Mo2RhNi (Pmmm)

Mo2RhNi was derived from Mo2IrNi (Pmmm) by replacing Ir by Rh.

How was it computed?
We optimised the atoms and lattice with plane-wave r2SCAN in our DFT code, keeping the symmetry. For comparison we relaxed it with PBEsol (our DFT code).

Computing times, on virtual CPUs of a shared AMD EPYC server
Method | k-points | One run
r2SCAN (our DFT code) | 13×9×7 | 33 s on 1 CPU
PBEsol (our DFT code) | 13×9×7 | 26 s on 1 CPU
TM (VASP) | 13×9×7 | not given
r2SCAN+rVV10 (VASP) | 13×9×7 | not given
HSE06 (our DFT code) | 11×7×6 | 60 s on 2 CPUs
One run is the wall time to compute the 4-atom cell from scratch, at fixed geometry with those k-points, plus any analysis of its bands, orbitals and charges, which differs between methods.

The properties listed below are for a state with no moment on Ni. The plasma energy is the unscreened one, from the bands' slopes on the Fermi surface, which was sampled on a fine grid of its own, and not on the k-mesh. It is not the plasmon's energy, which is shifted by transitions between bands. Among metals that have been measured, Drude fits to optical data mostly come within 10% of such values for simple and noble metals. They are up to about 40% lower for transition metals and their compounds, and lower still for strongly correlated ones. The mean over directions is a root mean square. The resistivity is only the part that phonons cause in a perfect, ordered crystal, by the Boltzmann equation with harmonic phonons and no thermal expansion. In tests, half of 74 compounds measured 1.1 to 2 times r2SCAN's value, or 1.2 to 2.1 times PBEsol's, in part from their defects. A quarter measured more, carbides often several times as much, and a few about a third less than was computed. The mean over directions is the inverse of the mean conductivity, and is near a polycrystal's value.

Where are the atoms?
Orthorhombic, Pmmm (No. 47), with a = 2.685 Å, b = 3.865 Å, c = 5.300 Å
Ni 1f (1/2, 1/2, 0)
Mo 2q (0, 0, 0.244)
Rh 1h (1/2, 1/2, 1/2)

What does the calculation predict?
Property | Method and value
Formation energy (eV/atom) | r2SCAN gives −0.061, PBEsol gives −0.098
Volume per atom (Å³) | r2SCAN gives 13.75, PBEsol gives 13.54
Resistivity from phonons at 300 K (mean over directions), in μΩ cm | r2SCAN gives 18.3, PBEsol gives 17.2
Drude plasma energy (mean over directions), in eV | r2SCAN gives 5.36, PBEsol gives 5.61

It has no band gap in r2SCAN, and the states at the Fermi level are mainly Mo d and Ni d. It has none in HSE06 either.

What is known of its stability?
At 0 K, r2SCAN finds no imaginary vibration in a supercell of 120 atoms.